Relaxed structures: Au2Al

One point defect at a time was put into Au2Al: Au-on-Al antisite; H interstitial. The perfect cell has 30 atoms. Its lattice was held, and the atoms relaxed.

Au2Al (I41/amd), relaxed in r2SCAN (VASP):
{"group": "I4_1/amd", "origin": 2, "cell": {"a": 2.997, "c": 23.025}, "sites": [["Al", "4b", 0, 0.25, 0.375], ["Au", "8e", 0, 0.25, 0.8041]]}

Au2Al (I41/amd), relaxed in PBEsol (VASP):
{"group": "I4_1/amd", "origin": 2, "cell": {"a": 2.982, "c": 22.834}, "sites": [["Al", "4b", 0, 0.25, 0.375], ["Au", "8e", 0, 0.25, 0.8036]]}

A neutral Au-on-Al antisite in Au2Al (I41/amd), 30-atom cell, relaxed in r2SCAN (VASP):
{"group": "I-4", "cell": {"a": 6.702, "c": 23.025}, "sites": [["Al", "2b", 0, 0, 0.5], ["Al", "8g", 0.1021, 0.3008, 0.0005], ["Al", "8g", 0.1138, 0.8088, 0.7501], ["Au", "2c", 0, 0.5, 0.25], ["Au", "4e", 0, 0, 0.0688], ["Au", "4f", 0, 0.5, 0.6817], ["Au", "8g", 0.0966, 0.3022, 0.5699], ["Au", "8g", 0.0987, 0.3015, 0.4284], ["Au", "8g", 0.1106, 0.8143, 0.3244], ["Au", "8g", 0.1117, 0.8157, 0.1756]]}

A neutral Au-on-Al antisite in Au2Al (I41/amd), 30-atom cell, relaxed in PBEsol (VASP):
{"group": "I-4", "cell": {"a": 6.669, "c": 22.834}, "sites": [["Al", "2b", 0, 0, 0.5], ["Al", "8g", 0.1023, 0.3008, 0.0006], ["Al", "8g", 0.1144, 0.8087, 0.7501], ["Au", "2c", 0, 0.5, 0.25], ["Au", "4e", 0, 0, 0.0692], ["Au", "4f", 0, 0.5, 0.6813], ["Au", "8g", 0.0962, 0.3028, 0.5706], ["Au", "8g", 0.0985, 0.3012, 0.428], ["Au", "8g", 0.1094, 0.8133, 0.3247], ["Au", "8g", 0.1104, 0.8147, 0.1752]]}

A neutral H interstitial in Au2Al (I41/amd), 30-atom cell, relaxed in r2SCAN (VASP):
31
Lattice="-2.9971 -5.9941 0 5.9941 -2.9971 0 1.4985 -4.4956 11.5124" pbc="T T T"
Au 3.013 -9.017 1.573
Au -0.015 -5.969 1.573
Au 3.024 -5.974 1.575
Au 0 -2.997 1.613
Au 2.971 -3.017 1.575
H 1.499 -7.493 3.305
Au -0.096 -7.498 4.07
Au 3.093 -7.487 4.07
Au 0.025 -4.5 4.112
Au 2.997 -4.496 4.105
Au 5.969 -4.491 4.112
Al 4.502 -5.983 5.749
Al 1.492 -3.008 5.749
Al 1.497 -9.013 5.755
Al 4.496 -8.991 5.755
Al 1.5 -5.972 5.755
Au 0.008 -7.493 7.347
Au 2.989 -7.493 7.347
Au 3.006 -10.496 7.384
Au 5.985 -7.487 7.384
Au 2.997 -4.496 7.386
Au 4.505 -10.489 9.845
Au 1.499 -7.493 9.847
Au 4.486 -7.493 9.845
Au 1.499 -10.494 9.85
Au 1.498 -4.491 9.85
Al 2.997 -11.988 11.483
Al 0.001 -8.983 11.468
Al 2.992 -8.999 11.468
Al 5.999 -8.984 11.468
Al 2.996 -6.002 11.468

A neutral H interstitial in Au2Al (I41/amd), 30-atom cell, relaxed in PBEsol (VASP):
31
Lattice="-2.9824 -5.9649 0 5.9649 -2.9824 0 1.4912 -4.4736 11.4172" pbc="T T T"
Au 2.996 -8.973 1.576
Au -0.014 -5.94 1.576
Au 3.006 -5.945 1.576
Au 0 -2.982 1.612
Au 2.959 -3.002 1.576
H 1.491 -7.456 3.251
Au -0.115 -7.462 4.018
Au 3.098 -7.451 4.018
Au 0.034 -4.478 4.068
Au 2.982 -4.474 4.06
Au 5.931 -4.469 4.068
Al 1.487 -8.956 5.693
Al 4.474 -8.947 5.713
Al 1.495 -5.956 5.693
Al 4.483 -5.953 5.708
Al 1.481 -2.994 5.708
Au 2.986 -10.438 7.335
Au 0.007 -7.459 7.301
Au 2.975 -7.453 7.301
Au 5.961 -7.457 7.335
Au 2.982 -4.474 7.332
Au 1.49 -10.444 9.76
Au 4.482 -10.439 9.755
Au 1.491 -7.456 9.754
Au 4.465 -7.456 9.755
Au 1.492 -4.468 9.76
Al 2.982 -11.93 11.393
Al 2.977 -8.954 11.374
Al 0.002 -8.939 11.377
Al 5.97 -8.941 11.374
Al 2.981 -5.973 11.377
